Crystal record: FeCd2Ag (P4/mmm)

FeCd2Ag was built from MnAu2Ag (P4/mmm) by replacing Au by Cd, then replacing Mn by Fe.

How was it computed?
We optimised the atoms and lattice with plane-wave PBEsol in our DFT code, keeping the symmetry. For comparison we relaxed it with the hybrid HSE06 (our DFT code), the machine-learned potential MACE-MPA-0 and r2SCAN (VASP).

Computing times, on virtual CPUs of a shared AMD EPYC server
Method | k-points | One run
PBEsol (our DFT code) | 12×12×4 | 41 s on 1 CPU
r2SCAN (VASP) | 12×12×4 | not given
HSE12s (our DFT code) | 10×10×3 | 55 s on 4 CPUs
HSE06 (our DFT code) | 10×10×3 | 48 s on 4 CPUs
MACE-MPA-0 | n/a | under 1 s on 1 CPU
PBEsol+DMFT (w2dynamics) | 14×14×6 | not given
One run is the wall time to compute the 4-atom cell from scratch, at fixed geometry with those k-points, plus any analysis of its bands, orbitals and charges, which differs between methods. DMFT's k-points and times are for primitive cells, which can have fewer atoms, and one run covers its bands and all the iterations of its loop.

HSE06 tends to make a metal's bands too wide and its moments too large, so a GGA is often nearer to measurement. The density of states is a broadened average over interpolated bands, and can be 20% or more from the value at the Fermi level itself. The spins were started parallel, and another order may lie lower.

Where are the atoms?
data_FeCd2Ag
_symmetry_space_group_name_H-M 'P4/mmm'
_symmetry_Int_Tables_number 123
_cell_length_a 2.867
_cell_length_b 2.867
_cell_length_c 8.09
_cell_angle_alpha 90
_cell_angle_beta 90
_cell_angle_gamma 90
loop_
_atom_site_label
_atom_site_fract_x
_atom_site_fract_y
_atom_site_fract_z
Fe1 0 0 0
Ag1 0 0 0.5
Cd1 0.5 0.5 0.2346

What does the calculation predict?
Property | PBEsol | HSE06 | MACE-MPA-0 | r2SCAN
Formation energy (eV/atom) | 0.160 | n/a | 0.163 | 0.156
Spin moment per atom (μB) | 0.60 | 0.77 | n/a | 0.71
Volume per atom (Å³) | 16.63 | n/a | 17.89 | 17.47
Bulk modulus (GPa) | 106 | n/a | 82 | 92
Density of states at E_F (states/eV per atom) | 0.59 | 0.33 | n/a | 0.48
Shear modulus (GPa) | 31 | n/a | 28 | 18

It has no band gap in PBEsol. It has none in HSE12s or HSE06 either. r2SCAN-L in the program VASP has no result, as it failed a test of convergence. Dynamical mean-field theory (PBEsol+DMFT in w2dynamics; U = 6.6 eV and J = 0.82 eV on Fe d) describes the paramagnet at 600 K. Such results depend on U and J. The paramagnet is a metal whose carriers scatter strongly off the large moments of Fe, so no mass enhancement is given. It has unscreened d moments of up to 2.3 μB.

What is known of its stability?
At 0 K, PBEsol finds no imaginary vibration at the zone centre, though MACE-MPA-0 finds it unstable, with imaginary vibration in a supercell of 64 atoms (down to 86i cm⁻¹). In PBEsol it is unstable against its elements.